Relaxed structures: Sc2PbHfO6

In Sc2PbHfO6 at 3 GPa, every Pb atom was replaced by Mg, Ca, Ge or Sn. Each began in the structure of Sc2PbHfO6, and the atoms and the lattice relaxed at 3 GPa within its symmetry.

Sc2MgHfO6 (R-3), at 3 GPa, relaxed in PBEsol (our DFT code):
{"group": "R-3", "cell": {"a": 5.289, "c": 14.555}, "sites": [["Hf", "3a", 0, 0, 0], ["Mg", "3b", 0, 0, 0.5], ["O", "18f", 0.0181, 0.7107, 0.0924], ["Sc", "6c", 0, 0, 0.2023]]}

Sc2CaHfO6 (R-3), at 3 GPa, relaxed in PBEsol (our DFT code):
{"group": "R-3", "cell": {"a": 5.496, "c": 14.746}, "sites": [["Ca", "3b", 0, 0, 0.5], ["Hf", "3a", 0, 0, 0], ["O", "18f", 0.0134, 0.718, 0.909], ["Sc", "6c", 0, 0, 0.1997]]}

Sc2GeHfO6 (R-3), at 3 GPa, relaxed in PBEsol (our DFT code):
{"group": "R-3", "cell": {"a": 5.469, "c": 14.847}, "sites": [["Ge", "3b", 0, 0, 0.5], ["Hf", "3a", 0, 0, 0], ["O", "18f", 0.0134, 0.7178, 0.9092], ["Sc", "6c", 0, 0, 0.1986]]}

Sc2SnHfO6 (R-3), at 3 GPa, relaxed in PBEsol (our DFT code):
{"group": "R-3", "cell": {"a": 5.595, "c": 15.005}, "sites": [["Hf", "3a", 0, 0, 0], ["O", "18f", 0.0339, 0.4026, 0.5772], ["Sc", "6c", 0, 0, 0.1973], ["Sn", "3b", 0, 0, 0.5]]}

Sc2SnHfO6 (R-3), at 3 GPa, relaxed in PBE (CP2K):
{"group": "R-3", "cell": {"a": 5.656, "c": 15.054}, "sites": [["Hf", "3a", 0, 0, 0], ["O", "18f", 0.035, 0.4064, 0.5781], ["Sc", "6c", 0, 0, 0.1987], ["Sn", "3b", 0, 0, 0.5]]}
